Relaxed structures: Cu3PdN

In Cu3PdN, a fraction x of the Cu atoms was replaced by Fe. Every composition used one cell of 10 atoms with 6 of these sites, and the atoms and the lattice relaxed.

FeCu2PdN (P4/mmm), spin-polarized, relaxed in PBE (VASP):
{"group": "P4/mmm", "cell": {"a": 3.927, "c": 3.807}, "sites": [["Cu", "2e", 0, 0.5, 0.5], ["Fe", "1c", 0.5, 0.5, 0], ["N", "1d", 0.5, 0.5, 0.5], ["Pd", "1a", 0, 0, 0]]}

Fe2CuPdN (P4/mmm), spin-polarized, relaxed in PBE (VASP):
{"group": "P4/mmm", "cell": {"a": 3.826, "c": 3.974}, "sites": [["Cu", "1c", 0.5, 0.5, 0], ["Fe", "2e", 0, 0.5, 0.5], ["N", "1d", 0.5, 0.5, 0.5], ["Pd", "1a", 0, 0, 0]]}
